Relaxed structures: ScCu2O4

In ScCu2O4, one Sc atom in 4 was replaced by La or Lu. All runs used one cell of 28 atoms, in which the atoms and the lattice relaxed.

La substituting for Sc in ScCu2O4 (C2/c), 1 in 4, spin-polarized, relaxed in r2SCAN:
{"group": "C2", "cell": {"a": 7.688, "b": 9.471, "c": 7.988, "beta": 90.85}, "sites": [["Cu", "4c", 0.1093, 0.3754, 0.8668], ["Cu", "4c", 0.1244, 0.1245, 0.1272], ["Cu", "4c", 0.1268, 0.6248, 0.6157], ["Cu", "4c", 0.1291, 0.8747, 0.3809], ["La", "2a", 0, 0.7496, 0], ["O", "4c", 0.0132, 0.5471, 0.8061], ["O", "4c", 0.0324, 0.0491, 0.3286], ["O", "4c", 0.0767, 0.809, 0.7061], ["O", "4c", 0.0804, 0.3022, 0.2412], ["O", "4c", 0.1753, 0.4448, 0.5172], ["O", "4c", 0.1931, 0.1983, 0.917], ["O", "4c", 0.2037, 0.9533, 0.0172], ["O", "4c", 0.2336, 0.698, 0.4198], ["Sc", "2b", 0, 0.2517, 0.5], ["Sc", "4c", 0.2453, 0.998, 0.7407]]}

La substituting for Sc in ScCu2O4 (C2/c), 1 in 4, spin-polarized, relaxed in PBEsol (doubtful: it relaxed to a cell whose proportions differ from the given one's by over 8%):
{"group": "C2", "cell": {"a": 7.786, "b": 9.426, "c": 7.821, "beta": 90.04}, "sites": [["Cu", "4c", 0.1113, 0.8742, 0.6339], ["Cu", "4c", 0.1253, 0.1246, 0.3741], ["Cu", "4c", 0.1269, 0.6257, 0.8848], ["Cu", "4c", 0.1291, 0.3758, 0.1184], ["La", "2b", 0, 0.4988, 0.5], ["O", "4c", 0.0108, 0.7009, 0.6965], ["O", "4c", 0.029, 0.1991, 0.174], ["O", "4c", 0.0798, 0.4423, 0.7979], ["O", "4c", 0.0818, 0.949, 0.2622], ["O", "4c", 0.1724, 0.8047, 0.9811], ["O", "4c", 0.1998, 0.2951, 0.4812], ["O", "4c", 0.1999, 0.0533, 0.5836], ["O", "4c", 0.2378, 0.5555, 0.0783], ["Sc", "2a", 0, 0.0012, 0], ["Sc", "4c", 0.2448, 0.2497, 0.7584]]}

La substituting for Sc in ScCu2O4 (C2/c), 1 in 4, spin-polarized, relaxed in HSE06:
{"group": "C2", "cell": {"a": 7.625, "b": 9.457, "c": 8.073, "beta": 91.28}, "sites": [["Cu", "4c", 0.1096, 0.3754, 0.8667], ["Cu", "4c", 0.122, 0.1241, 0.1271], ["Cu", "4c", 0.1278, 0.6251, 0.6167], ["Cu", "4c", 0.1282, 0.875, 0.3809], ["La", "2a", 0, 0.7491, 0], ["O", "4c", 0.0157, 0.5466, 0.8082], ["O", "4c", 0.0332, 0.0482, 0.3303], ["O", "4c", 0.0755, 0.8096, 0.7093], ["O", "4c", 0.0787, 0.3037, 0.243], ["O", "4c", 0.1772, 0.4445, 0.5165], ["O", "4c", 0.1907, 0.1992, 0.9168], ["O", "4c", 0.2043, 0.9516, 0.0163], ["O", "4c", 0.2308, 0.6997, 0.4194], ["Sc", "2b", 0, 0.2534, 0.5], ["Sc", "4c", 0.2464, 0.9962, 0.7401]]}

Lu substituting for Sc in ScCu2O4 (C2/c), 1 in 4, spin-polarized, relaxed in r2SCAN:
{"group": "C2", "cell": {"a": 7.584, "b": 9.395, "c": 7.88, "beta": 90.83}, "sites": [["Cu", "4c", 0.1201, 0.3752, 0.8725], ["Cu", "4c", 0.1244, 0.1246, 0.126], ["Cu", "4c", 0.1253, 0.625, 0.6222], ["Cu", "4c", 0.1264, 0.8751, 0.377], ["Lu", "2a", 0, 0.7496, 0], ["O", "4c", 0.0205, 0.5503, 0.8224], ["O", "4c", 0.0267, 0.0511, 0.3285], ["O", "4c", 0.0738, 0.8066, 0.7253], ["O", "4c", 0.075, 0.3042, 0.2353], ["O", "4c", 0.1767, 0.445, 0.5166], ["O", "4c", 0.1847, 0.947, 0.0177], ["O", "4c", 0.2145, 0.1979, 0.9203], ["O", "4c", 0.2282, 0.6987, 0.4215], ["Sc", "2b", 0, 0.2517, 0.5], ["Sc", "4c", 0.2479, 0.9985, 0.7473]]}

Lu substituting for Sc in ScCu2O4 (C2/c), 1 in 4, spin-polarized, relaxed in PBEsol (doubtful: it relaxed to a cell whose proportions differ from the given one's by over 8%):
{"group": "C2", "cell": {"a": 7.702, "b": 9.354, "c": 7.707, "beta": 90.0}, "sites": [["Cu", "4c", 0.1208, 0.3752, 0.8721], ["Cu", "4c", 0.1249, 0.1249, 0.1256], ["Cu", "4c", 0.1256, 0.6249, 0.6217], ["Cu", "4c", 0.1264, 0.875, 0.3774], ["Lu", "2a", 0, 0.7503, 0], ["O", "4c", 0.0171, 0.5524, 0.8196], ["O", "4c", 0.0229, 0.0532, 0.3264], ["O", "4c", 0.0775, 0.8056, 0.7207], ["O", "4c", 0.0779, 0.3028, 0.2321], ["O", "4c", 0.1734, 0.4459, 0.5194], ["O", "4c", 0.1809, 0.9484, 0.0204], ["O", "4c", 0.2199, 0.1958, 0.9215], ["O", "4c", 0.2326, 0.6958, 0.423], ["Sc", "2b", 0, 0.2497, 0.5], ["Sc", "4c", 0.2481, 0.0001, 0.7475]]}

Lu substituting for Sc in ScCu2O4 (C2/c), 1 in 4, spin-polarized, relaxed in HSE06:
{"group": "C2", "cell": {"a": 7.533, "b": 9.381, "c": 7.965, "beta": 91.21}, "sites": [["Cu", "4c", 0.1195, 0.3752, 0.8722], ["Cu", "4c", 0.1236, 0.1245, 0.1259], ["Cu", "4c", 0.1257, 0.6252, 0.6223], ["Cu", "4c", 0.1263, 0.8752, 0.3772], ["Lu", "2a", 0, 0.7497, 0], ["O", "4c", 0.0225, 0.5495, 0.823], ["O", "4c", 0.0288, 0.0499, 0.3298], ["O", "4c", 0.0723, 0.8076, 0.7258], ["O", "4c", 0.0737, 0.3054, 0.2372], ["O", "4c", 0.1783, 0.4444, 0.5158], ["O", "4c", 0.1872, 0.9459, 0.0164], ["O", "4c", 0.2107, 0.1987, 0.919], ["O", "4c", 0.2261, 0.7, 0.4207], ["Sc", "2b", 0, 0.2529, 0.5], ["Sc", "4c", 0.248, 0.9973, 0.7471]]}
